Relaxed structures: MnBi2Te4

One point defect at a time was put into a sheet of MnBi2Te4: Bi-on-Mn antisite; Mn-on-Bi antisite; Te-on-Bi antisite. The perfect cell has 28 atoms. Its lattice was held, and the atoms relaxed.

A neutral Bi-on-Mn antisite in a sheet of MnBi2Te4, 28-atom cell, spin-polarized, relaxed in PBEsol (GPAW):
28
Lattice="8.5024 0 0 -4.2512 7.3633 0 0 0 23.797" pbc="T T F"
Te -2.022 3.741 6.412
Te 2.022 3.741 6.412
Te 0 7.244 6.412
Te 0 0 6.511
Bi 4.251 2.454 7.981
Bi 0 2.47 8.241
Bi -2.112 6.128 8.241
Bi 2.112 6.128 8.241
Te 2.286 1.32 10.288
Te 6.217 1.32 10.288
Te 4.251 4.724 10.288
Te 0 4.909 10.409
Bi 0 0 11.898
Mn 4.251 0 11.898
Mn -2.126 3.682 11.898
Mn 2.126 3.682 11.898
Te 4.251 2.454 13.388
Te 0 2.64 13.509
Te -1.965 6.044 13.509
Te 1.965 6.044 13.509
Bi 2.139 1.235 15.556
Bi 6.363 1.235 15.556
Bi 4.251 4.893 15.556
Bi 0 4.909 15.816
Te 0 0 17.286
Te 4.251 0.12 17.385
Te 2.229 3.622 17.385
Te 6.273 3.622 17.385

A neutral Mn-on-Bi antisite in a sheet of MnBi2Te4, 28-atom cell, spin-polarized, relaxed in PBEsol (GPAW):
28
Lattice="8.5024 0 0 -4.2512 7.3633 0 0 0 23.797" pbc="T T F"
Te 0 0 6.564
Te 4.252 0 6.564
Te -2.126 3.682 6.552
Te 2.126 3.682 6.564
Bi -0.005 2.458 8.309
Bi 4.257 2.458 8.309
Bi -2.126 6.13 8.309
Bi 2.126 6.136 8.306
Te 2.126 1.227 10.444
Te 6.377 1.245 10.471
Te -0.015 4.9 10.471
Te 4.267 4.9 10.471
Mn 0.002 0.001 11.94
Mn 4.25 0.001 11.94
Mn 2.126 3.68 11.94
Mn -2.126 3.682 11.984
Te 2.126 6.136 13.388
Te 0.077 2.41 13.455
Te 4.174 2.41 13.455
Te -2.126 6.225 13.455
Mn 2.126 1.227 15.261
Bi 6.377 1.221 15.562
Bi 0.005 4.912 15.562
Bi 4.246 4.912 15.562
Te 0.265 0.153 17.012
Te 3.986 0.153 17.012
Te 2.126 3.376 17.012
Te -2.126 3.682 17.289

A neutral Te-on-Bi antisite in a sheet of MnBi2Te4, 28-atom cell, spin-polarized, relaxed in PBEsol (GPAW):
28
Lattice="8.5024 0 0 -4.2512 7.3633 0 0 0 23.797" pbc="T T F"
Te 0.032 0.021 6.518
Te 4.279 0.022 6.511
Te -2.093 3.703 6.526
Te 2.156 3.698 6.511
Bi 0.038 2.481 8.269
Bi 4.279 2.473 8.256
Bi -2.086 6.16 8.269
Bi 2.157 6.157 8.258
Te 6.409 1.247 10.403
Te 2.163 1.251 10.412
Te 0.025 4.926 10.424
Te 4.282 4.93 10.403
Mn 0.033 0.022 11.873
Mn 4.294 0.055 11.92
Mn -2.107 3.695 11.911
Mn 2.192 3.695 11.92
Te 0.041 2.48 13.327
Te -2.085 6.163 13.327
Te 4.359 2.519 13.357
Te 2.17 6.164 13.37
Bi -0.027 4.896 15.412
Te 2.03 1.175 15.619
Bi 6.44 1.196 15.594
Bi 4.254 4.982 15.594
Te 4.164 0.065 17.134
Te 2.136 3.577 17.134
Te -2.075 3.713 17.266
Te 3.379 6.862 17.713
